Relaxed structures: TiIrO4

In TiIrO4, one Ti atom in 4 was replaced by Cr or In. All runs used one cell of 24 atoms, in which the atoms and the lattice relaxed.

TiIrO4 (P-421m), relaxed in PBEsol (VASP):
{"group": "P-42_1m", "cell": {"a": 4.614, "c": 5.943}, "sites": [["Ir", "2c", 0, 0.5, 0.1178], ["O", "4e", 0.2012, 0.7012, 0.8655], ["O", "4e", 0.2012, 0.7012, 0.376], ["Ti", "2c", 0, 0.5, 0.614]]}

Cr substituting for Ti in TiIrO4 (P-421m), 1 in 4, spin-polarized, relaxed in PBEsol (VASP):
24
Lattice="-4.5599 4.5599 0 -4.576 -4.576 0 4.5679 0.0081 5.9845" pbc="T T T"
Ir -6.852 -0.012 0.728
Ir -2.284 -0.004 0.717
O -3.672 -1.392 0.786
O -5.466 1.373 0.788
O -0.896 1.384 0.786
O -3.661 3.178 0.788
O -1.361 -0.927 2.246
O -3.207 0.919 2.246
O -3.176 -3.688 2.29
Ti -4.572 -2.292 2.322
O -5.968 -0.896 2.29
Ti -4.564 2.276 2.386
O -0.958 -3.238 3.719
O -3.646 -1.367 3.714
O 0.95 -1.33 3.719
Ti -2.284 -0.004 3.661
Cr 2.284 0.004 3.721
O -0.921 1.358 3.714
Ir -0.004 -2.284 5.237
O -1.383 -0.905 5.181
O -3.185 0.897 5.181
O 1.392 0.896 5.173
Ir 0.004 2.284 5.247
O -1.384 3.672 5.173

In substituting for Ti in TiIrO4 (P-421m), 1 in 4, relaxed in PBEsol (VASP):
24
Lattice="-4.5972 4.5972 0 -4.6221 -4.6221 0 4.6097 0.0125 6.1192" pbc="T T T"
Ir -6.914 -0.019 0.658
O -3.677 -1.378 0.825
Ir -2.305 -0.006 0.775
O -5.537 1.359 0.811
O -0.933 1.366 0.825
O -3.67 3.226 0.811
O -3.282 -3.651 2.103
O -5.95 -0.983 2.103
O -1.405 -0.906 2.321
O -3.204 0.893 2.321
Ti -4.603 2.292 2.33
Ti -4.616 -2.317 2.36
In 2.305 0.006 3.741
O -0.839 -3.137 3.816
O 0.826 -1.472 3.816
Ti -2.305 -0.006 3.792
O -3.706 -1.408 3.859
O -0.903 1.395 3.859
O -1.375 -0.936 5.292
O -3.235 0.924 5.292
Ir -0.006 -2.305 5.428
O 1.376 0.935 5.425
Ir 0.006 2.305 5.442
O -1.363 3.674 5.425
